Relaxed structures: SrCaHf2O6

In SrCaHf2O6, every Sr atom was replaced by Ba or Pb. Each began in the structure of SrCaHf2O6, and the atoms and the lattice relaxed within its symmetry.

PbCaHf2O6 (I-42m), unstable to distortion according to a learned potential, relaxed in r2SCAN (VASP):
{"group": "I-42m", "cell": {"a": 5.673, "c": 8.259}, "sites": [["Ca", "2a", 0, 0, 0], ["Hf", "4d", 0, 0.5, 0.25], ["O", "4c", 0, 0.5, 0], ["O", "8i", 0.1874, 0.1874, 0.7644], ["Pb", "2b", 0, 0, 0.5]]}

PbCaHf2O6 (I-42m), unstable to distortion according to a learned potential, relaxed in PBE (Quantum ESPRESSO):
{"group": "I-42m", "cell": {"a": 5.732, "c": 8.337}, "sites": [["Ca", "2a", 0, 0, 0], ["Hf", "4d", 0, 0.5, 0.25], ["O", "4c", 0, 0.5, 0], ["O", "8i", 0.1858, 0.1858, 0.7656], ["Pb", "2b", 0, 0, 0.5]]}

BaCaHf2O6 (I-42m), held on the lattice of SrCaHf2O6, relaxed in r2SCAN (VASP):
{"group": "I-42m", "cell": {"a": 5.663, "c": 8.229}, "sites": [["Ba", "2b", 0, 0, 0.5], ["Ca", "2a", 0, 0, 0], ["Hf", "4d", 0, 0.5, 0.25], ["O", "4c", 0, 0.5, 0], ["O", "8i", 0.1939, 0.1939, 0.7711]]}

BaCaHf2O6 (I-42m), held on the lattice of SrCaHf2O6, relaxed in PBE (Quantum ESPRESSO):
{"group": "I-42m", "cell": {"a": 5.722, "c": 8.301}, "sites": [["Ba", "2b", 0, 0, 0.5], ["Ca", "2a", 0, 0, 0], ["Hf", "4d", 0, 0.5, 0.25], ["O", "4c", 0, 0.5, 0], ["O", "8i", 0.1921, 0.1921, 0.7721]]}
